Trigonal Cs4Ni6AuPb2 from first principles

The starting structure is that of Cs4Au7Sn2 (R-3m), with the Au on one of its sites replaced by Ni, and Sn replaced by Pb.

Method
VASP relaxed the atoms and the lattice in PBE, with PBE PAW potentials (Ni_pv, Cs_sv, Au, Pb_d), a 520 eV cutoff, Gaussian smearing of 0.1 eV and 5×5×5 k-points along the computed cell's own vectors. The spins are collinear and spin–orbit coupling is left out, so no moment has an orbital part. An atom's moment is the part within a sphere round it, so the atoms' moments needn't add up to the cell's. In a test, such moments on V to Ni lay typically 0.2 to 0.4 μB from measured ordered moments. In a test, a search of spin orders like the one below ended with antiparallel spins for three in four known antiferromagnets, and with parallel ones for seven in eight ferromagnets.

Computing times, on virtual CPUs of a shared Intel Xeon server
Method | k-points | Work | Runs | Total CPU time
PBE (VASP) | 5×5×5 | 1 cell of 13 atoms, relaxed | 6 | 12 h
A total includes any relaxation, mostly from another method's geometry, and further runs for band edges, spin states, other properties or references, whose cells and meshes can differ.

The PBE formation energy is against the pure elements, each relaxed by the same method, and has no fitted corrections. In a test on known compounds, such values lay typically 0.05 eV per atom from measured enthalpies, and over 0.18 in one case of ten.

Structure
The crystal is trigonal (R-3m). Its 13-atom cell in JSON:
{"lattice_angstrom": [[-3.2571, 5.6415, 0.0], [3.2571, 5.6415, 0.0], [-3.2571, -1.8805, -9.9039]], "species": ["Ni", "Ni", "Ni", "Ni", "Ni", "Ni", "Cs", "Cs", "Cs", "Cs", "Au", "Pb", "Pb"], "fractional": [[0.8056, 0.0301, 0.2245], [0.1944, 0.6112, 0.7755], [0.8056, 0.3888, 0.2245], [0.8357, 0.9699, 0.7755], [0.1643, 0.0301, 0.2245], [0.1944, 0.9699, 0.7755], [0.8148, 0.3704, 0.5556], [0.6873, 0.6255, 0.9382], [0.3127, 0.3745, 0.0618], [0.1852, 0.6296, 0.4444], [0.0, 0.0, 0.0], [0.4438, 0.1124, 0.6687], [0.5562, 0.8876, 0.3313]]}

Spin moments in μB, in the same order of atoms:
PBE: 0.62 0.62 0.62 0.62 0.62 0.62 0.00 0.00 0.00 0.00 0.05 0.00 0.00

Results
Net spin moment of the 13-atom cell: PBE gives 3.73 μB
Formation energy: PBE gives 0.300 eV/atom
Volume: PBE gives 28.00 Å³ per atom

In PBE the state given has parallel spins, and no gap or one of under 0.1 eV. Its spins started with sizes of 1.5 μB on Ni. The crystal was first relaxed from a start with parallel spins, and two other patterns of signs were then tried at that geometry. The first state is the one given. The nearest other had antiparallel spins that cancel, and lay 1 meV per atom of Ni above it. So small a difference leaves the true order open. The relaxation kept the symmetry of the atoms and their starting spins. Any distortions of under 0.02 Å were then averaged out.

As the formation energy is positive, the crystal is unstable against its elements in this method.